Relaxed structures: Fe6SiGe2

In Fe6SiGe2, every Fe atom was replaced by Mn or Co. Each began in the structure of Fe6SiGe2, and the atoms and the lattice relaxed within its symmetry.

Fe6SiGe2 (P-62m), spin-polarized, relaxed in optB88-vdW (VASP):
{"group": "P-62m", "cell": {"a": 6.463, "c": 3.042}, "sites": [["Fe", "3f", 0, 0.265, 0], ["Fe", "3g", 0, 0.6162, 0.5], ["Ge", "2c", "1/3", "2/3", 0], ["Si", "1b", 0, 0, 0.5]]}

Fe6SiGe2 (P-62m), spin-polarized, relaxed in HSE12 (our DFT code) (doubtful):
{"group": "P-62m", "cell": {"a": 7.059, "c": 2.804}, "sites": [["Fe", "3f", 0, 0.2755, 0], ["Fe", "3g", 0, 0.6225, 0.5], ["Ge", "2c", "1/3", "2/3", 0], ["Si", "1b", 0, 0, 0.5]]}

Fe6SiGe2 (P-62m), spin-polarized, relaxed in HSE06 (our DFT code) (doubtful):
{"group": "P-62m", "cell": {"a": 6.762, "c": 2.966}, "sites": [["Fe", "3f", 0, 0.2691, 0], ["Fe", "3g", 0, 0.6284, 0.5], ["Ge", "2c", "1/3", "2/3", 0], ["Si", "1b", 0, 0, 0.5]]}

Mn6SiGe2 (P-62m), spin-polarized, relaxed in r2SCAN (our DFT code):
{"group": "P-62m", "cell": {"a": 6.477, "c": 3.404}, "sites": [["Ge", "2c", "1/3", "2/3", 0], ["Mn", "3f", 0, 0.2509, 0], ["Mn", "3g", 0, 0.6049, 0.5], ["Si", "1b", 0, 0, 0.5]]}

Mn6SiGe2 (P-62m), spin-polarized, relaxed in HSE06 (our DFT code) (doubtful):
{"group": "P-62m", "cell": {"a": 6.653, "c": 3.715}, "sites": [["Ge", "2c", "1/3", "2/3", 0], ["Mn", "3f", 0, 0.25, 0], ["Mn", "3g", 0, 0.5984, 0.5], ["Si", "1b", 0, 0, 0.5]]}

Co6SiGe2 (P-62m), spin-polarized, relaxed in PBEsol (our DFT code):
{"group": "P-62m", "cell": {"a": 6.579, "c": 2.643}, "sites": [["Co", "3f", 0, 0.2877, 0], ["Co", "3g", 0, 0.6339, 0.5], ["Ge", "2c", "1/3", "2/3", 0], ["Si", "1b", 0, 0, 0.5]]}

Co6SiGe2 (P-62m), spin-polarized, relaxed in optB88-vdW (VASP):
{"group": "P-62m", "cell": {"a": 6.627, "c": 2.714}, "sites": [["Co", "3f", 0, 0.285, 0], ["Co", "3g", 0, 0.6321, 0.5], ["Ge", "2c", "1/3", "2/3", 0], ["Si", "1b", 0, 0, 0.5]]}

Co6SiGe2 (P-62m), spin-polarized, relaxed in HSE12 (our DFT code) (doubtful):
{"group": "P-62m", "cell": {"a": 6.835, "c": 2.887}, "sites": [["Co", "3f", 0, 0.2723, 0], ["Co", "3g", 0, 0.6416, 0.5], ["Ge", "2c", "1/3", "2/3", 0], ["Si", "1b", 0, 0, 0.5]]}

Co6SiGe2 (P-62m), spin-polarized, relaxed in HSE06 (our DFT code) (doubtful):
{"group": "P-62m", "cell": {"a": 6.768, "c": 2.872}, "sites": [["Co", "3f", 0, 0.2747, 0], ["Co", "3g", 0, 0.644, 0.5], ["Ge", "2c", "1/3", "2/3", 0], ["Si", "1b", 0, 0, 0.5]]}
